Relaxed structures: Ba2UMnO6

One point defect at a time was put into Ba2UMnO6: Mn vacancy; Mn-on-U antisite. The perfect cell has 40 atoms. In each cell the atoms and the lattice relaxed.

A neutral Mn-on-U antisite in Ba2UMnO6 (Fm-3m), 40-atom cell, spin-polarized, relaxed in PBEsol:
{"group": "Pm-3m", "cell": {"a": 8.179}, "sites": [["Ba", "8g", 0.2364, 0.2364, 0.2364], ["Mn", "1a", 0, 0, 0], ["Mn", "1b", 0.5, 0.5, 0.5], ["Mn", "3d", 0, 0, 0.5], ["O", "6e", 0, 0, 0.249], ["O", "6f", 0.2456, 0.5, 0.5], ["O", "12h", 0, 0.2355, 0.5], ["U", "3c", 0, 0.5, 0.5]]}
